VRhCoPt (Pmmm)

The starting structure is a calculated one from the Alexandria database (agm005182013).

Method
The geometry is from PBEsol (VASP, 500 eV cutoff) under symmetry constraints. Values from the machine-learned potential MACE-MPA-0 and LDA (GPAW) follow a separate relaxation.

Computing times, on virtual CPUs of a shared Intel Xeon server
Method | k-points | One run
PBEsol (VASP) | 10×10×10 | not given
LDA (GPAW) | 10×10×10 | 2.6 min on 8 CPUs
MS-PBEl (VASP) | 10×10×10 | not given
r2SCAN (GPAW) | 10×10×10 | 11 min on 8 CPUs
RPA@PBEsol (VASP) | n/a | not given
MACE-MPA-0 | n/a | under 1 s on 1 CPU
PBEsol+DMFT (w2dynamics) | 14×14×14 | not given
One run is the wall time to compute the 4-atom cell from scratch, at fixed geometry with those k-points, plus any analysis of its bands, orbitals and charges, which differs between methods. The RPA's time for a cell covers about twenty starts of its program, on the primitive cell and several k-meshes, which count as one run. DMFT's k-points and times are for primitive cells, which can have fewer atoms, and one run covers its bands and all the iterations of its loop.

The anisotropy is the energy with the spins across an axis, as a mean over such directions, less that with them along it. Here that axis is the orthorhombic axis of 3.78 Å. It is the spin-orbit part alone, with no dipolar or shape energy, for a perfectly ordered crystal at 0 K, from the magnetic force theorem on a finer k-mesh than the one listed (in the first method, 18×18×17). In tests on 17 metals, PBEsol gave the measured sign for 16, but came within a factor of two for only 10. Bulk VRhCoPt was computed with parallel spins. At its relaxed geometry under PBEsol, the lower of two antiparallel starts ends within 15 meV per magnetic atom, so the true order is left open.

Properties
Property | PBEsol | MACE-MPA-0 | LDA
Formation energy (eV/atom) | −0.376 | −0.366 | −0.379
Spin moment per atom (μB) | 0.15 | n/a | 0.00
Volume per atom (Å³) | 12.79 | 13.42 | 12.46
Magnetocrystalline anisotropy (positive for an easy axis), in meV/atom | −0.235 | n/a | n/a

It has no band gap in PBEsol, and the states at the Fermi level are mainly Co d and V d. The hybrid HSE06 in the program VASP has no result, as it failed a test of convergence. Dynamical mean-field theory (PBEsol+DMFT in w2dynamics; U = 7.3 eV and J = 0.88 eV on Co d; U = 4.5 eV and J = 0.67 eV on Rh d; U = 4.9 eV and J = 0.64 eV on V d) describes the paramagnet at 600 K. Such results depend on U and J. The paramagnet is a Fermi liquid. It has a mass enhancement of 1.5 and no large unscreened d moment.

Stability
At 0 K, PBEsol finds no imaginary vibration at the zone centre. The RPA's numerical error is about 5 meV per atom in a crystal with a clear gap and 15 in one without (40 in a magnetic metal), or at times three times that, so it doesn't resolve smaller differences. Its formation energies count from magnetic elements whose own energies can be 0.1 to 0.2 eV per atom off. In RPA@PBEsol (VASP), at the PBEsol geometry and so with some strain energy, this crystal's formation energy from the elements is −0.372 eV/atom.

Structure
Orthorhombic, Pmmm (No. 47), with a = 3.663 Å, b = 3.695 Å, c = 3.779 Å
V 1a (0, 0, 0)
Co 1g (0, 1/2, 1/2)
Rh 1f (1/2, 1/2, 0)
Pt 1d (1/2, 0, 1/2)